Computed properties of LaYNiCu (F-43m)

The starting structure is a calculated one from the Alexandria database (agm001316580).

r2SCAN: meta-GGA DFT (our DFT code), gave the structure
HSE06: hybrid DFT (our DFT code), at the r2SCAN geometry
PBEsol: plane-wave DFT (our DFT code), relaxed for itself
PET-OMat-S: machine-learned potential, relaxed for itself

Computing times, on virtual CPUs of a shared AMD EPYC server
Method | k-points | One run
r2SCAN (our DFT code) | 9×9×9 | 24 s on 1 CPU
r2SCAN (VASP) | 9×9×9 | not given
PBEsol (our DFT code) | 9×9×9 | 21 s on 1 CPU
OFR2 (VASP) | 9×9×9 | not given
r2SCAN (our DFT code, second run) | 9×9×9 | 21 s on 1 CPU
MS1 (VASP) | 9×9×9 | not given
HSE06 (our DFT code) | 9×9×9 | 49 s on 6 CPUs
PET-OMat-S | n/a | under 1 s on 1 CPU
One run is the wall time to compute the 4-atom cell from scratch, at fixed geometry with those k-points, plus any analysis of its bands, orbitals and charges, which differs between methods.

The properties listed below are for a state with no moment on Ni. The Fermi velocity is from interpolated bands, which at times puts it 10 to 20% too low. HSE06 tends to make a metal's bands too wide and its moments too large, so a GGA is often nearer to measurement. The density of states is a broadened average over interpolated bands, and can be 20% or more from the value at the Fermi level itself.

Formation energy (eV/atom): r2SCAN gives −0.189, PBEsol gives −0.186, PET-OMat-S gives −0.231
Volume per atom (Å³): r2SCAN gives 21.57, PBEsol gives 20.75, PET-OMat-S gives 21.73
Bulk modulus (GPa): PBEsol gives 76, PET-OMat-S gives 67
Density of states at E_F (states/eV per atom): r2SCAN gives 0.72, HSE06 gives 0.59, PBEsol gives 0.78
Shear modulus (GPa): PBEsol gives 25, PET-OMat-S gives 23
Debye temperature from elasticity (K): PBEsol gives 231, PET-OMat-S gives 220
Highest phonon at Γ (cm⁻¹): PBEsol gives 135, PET-OMat-S gives 131
Mean Fermi velocity (10⁵ m/s): r2SCAN gives 4.3, HSE06 gives 5.2, PBEsol gives 3.9

It has no band gap in r2SCAN. It has none in HSE06 either.

At 0 K, PBEsol finds no imaginary vibration at the zone centre, though PET-OMat-S finds a vibration that is very soft or unstable.

The crystal is cubic (F-43m). Its primitive cell in extended XYZ format, in Å:
4
Lattice="0 3.5074 3.5074 3.5074 0 3.5074 3.5074 3.5074 0" pbc="T T T"
Ni 5.261 5.261 5.261
Cu 1.754 1.754 1.754
Y 3.507 3.507 3.507
La 0 0 0